Relaxed structures: HfZr3S8

In HfZr3S8, a fraction x of the S atoms was replaced by Se. Every composition used one cell of 12 atoms with 8 of these sites, and the atoms and the lattice relaxed.

HfZr3S8 (C222), relaxed in LDA (GPAW):
{"group": "C222", "cell": {"a": 7.065, "b": 10.602, "c": 7.065}, "sites": [["Hf", "2a", 0, 0, 0], ["S", "4g", 0, 0.2348, 0], ["S", "4h", 0, 0.2637, 0.5], ["S", "8l", 0.2493, 0.0132, 0.249], ["Zr", "2c", 0, 0.5, 0.5], ["Zr", "4k", 0.25, 0.25, 0.2498]]}

HfZr3Se2S6 (C2), unstable to distortion according to a learned potential, relaxed in LDA (GPAW):
{"group": "C2", "cell": {"a": 7.153, "b": 10.6, "c": 7.155, "beta": 91.61}, "sites": [["Hf", "2a", 0, 0.003, 0], ["S", "2a", 0, 0.2354, 0], ["S", "2b", 0, 0.7371, 0.5], ["S", "4c", 0.2489, 0.9888, 0.7514], ["S", "4c", 0.2494, 0.0136, 0.2491], ["Se", "2a", 0, 0.7552, 0], ["Se", "2b", 0, 0.254, 0.5], ["Zr", "2b", 0, 0.5031, 0.5], ["Zr", "4c", 0.25, 0.7537, 0.7502]]}

HfZr3Se4S4 (C2), relaxed in r2SCAN (VASP):
{"group": "C2", "cell": {"a": 7.359, "b": 11.213, "c": 7.359, "beta": 90.05}, "sites": [["Hf", "2a", 0, 0.0055, 0], ["S", "2a", 0, 0.2258, 0], ["S", "2b", 0, 0.7293, 0.5], ["S", "4c", 0.249, 0.9796, 0.7533], ["Se", "2a", 0, 0.7661, 0], ["Se", "2b", 0, 0.2653, 0.5], ["Se", "4c", 0.2484, 0.0142, 0.25], ["Zr", "2b", 0, 0.5072, 0.5], ["Zr", "4c", 0.2495, 0.2566, 0.2495]]}

HfZr3Se4S4 (C2), relaxed in LDA (GPAW):
{"group": "C2", "cell": {"a": 7.242, "b": 10.616, "c": 7.243, "beta": 90.03}, "sites": [["Hf", "2a", 0, 0.0058, 0], ["S", "2a", 0, 0.2367, 0], ["S", "2b", 0, 0.7393, 0.5], ["S", "4c", 0.2489, 0.9894, 0.7522], ["Se", "2a", 0, 0.7556, 0], ["Se", "2b", 0, 0.2549, 0.5], ["Se", "4c", 0.2494, 0.0042, 0.25], ["Zr", "2b", 0, 0.5072, 0.5], ["Zr", "4c", 0.2497, 0.2567, 0.2499]]}

HfZr3Se7S (C2), relaxed in LDA (GPAW):
{"group": "C2", "cell": {"a": 7.285, "b": 10.905, "c": 7.309, "beta": 90.75}, "sites": [["Hf", "2a", 0, 0.9985, 0], ["S", "2a", 0, 0.2239, 0], ["Se", "2a", 0, 0.7544, 0], ["Se", "2b", 0, 0.267, 0.5], ["Se", "2b", 0, 0.7484, 0.5], ["Se", "4c", 0.2066, 0.4897, 0.2039], ["Se", "4c", 0.2076, 0.0099, 0.2907], ["Zr", "2b", 0, 0.506, 0.5], ["Zr", "4c", 0.2406, 0.2512, 0.2434]]}

HfZr3Se8 (C222), relaxed in LDA (GPAW):
{"group": "C222", "cell": {"a": 7.397, "b": 10.708, "c": 7.399}, "sites": [["Hf", "2a", 0, 0, 0], ["Se", "4g", 0, 0.244, 0], ["Se", "4h", 0, 0.2542, 0.5], ["Se", "8l", 0.2494, 0.0039, 0.2489], ["Zr", "2c", 0, 0.5, 0.5], ["Zr", "4k", 0.25, 0.25, 0.2501]]}
